Relaxed structures: Pt6Au5Zn

The amount of Ag in Pt6Au5Zn was varied, by putting it in place of one Au atom (site 2 of 3) in cells of 36 and 12 atoms. In each cell the atoms and the lattice relaxed.

Ag substituting for Au (site 2 of 3) in Pt6Au5Zn (P-6m2), 6.67% Ag, relaxed in PBEsol (Quantum ESPRESSO):
{"group": "P31m", "cell": {"a": 4.821, "c": 27.967}, "sites": [["Ag", "1a", 0, 0, 0.3299], ["Au", "1a", 0, 0, 0.1604], ["Au", "1a", 0, 0, 0.4995], ["Au", "1a", 0, 0, 0.67], ["Au", "1a", 0, 0, 0.8402], ["Au", "2b", "1/3", "2/3", 0.1599], ["Au", "2b", "1/3", "2/3", 0.33], ["Au", "2b", "1/3", "2/3", 0.4999], ["Au", "2b", "1/3", "2/3", 0.67], ["Au", "2b", "1/3", "2/3", 0.8402], ["Pt", "3c", 0, 0.6654, 0.2453], ["Pt", "3c", 0, 0.6656, 0.4146], ["Pt", "3c", 0, 0.6667, 0.9269], ["Pt", "3c", 0, 0.6668, 0.7551], ["Pt", "3c", 0, 0.6669, 0.0733], ["Pt", "3c", 0, 0.667, 0.5849], ["Zn", "1a", 0, 0, 0.0001], ["Zn", "2b", "1/3", "2/3", 0.0001]]}

Ag substituting for Au (site 2 of 3) in Pt6Au5Zn (P-6m2), 20% Ag, relaxed in PBEsol (Quantum ESPRESSO):
12
Lattice="1.3897 0 2.407 -2.7793 0 0 0 -27.9919 0" pbc="T T T"
Au 0 -23.527 0
Au 0 -18.751 0
Au 0 -13.977 0
Ag 0 -9.233 0
Au 0 -4.483 0
Zn 0 -0.009 0
Pt 0 -25.952 1.605
Pt 0 -21.139 1.605
Pt 0 -16.364 1.605
Pt 0 -11.585 1.605
Pt 0 -6.878 1.605
Pt 0 -2.057 1.605
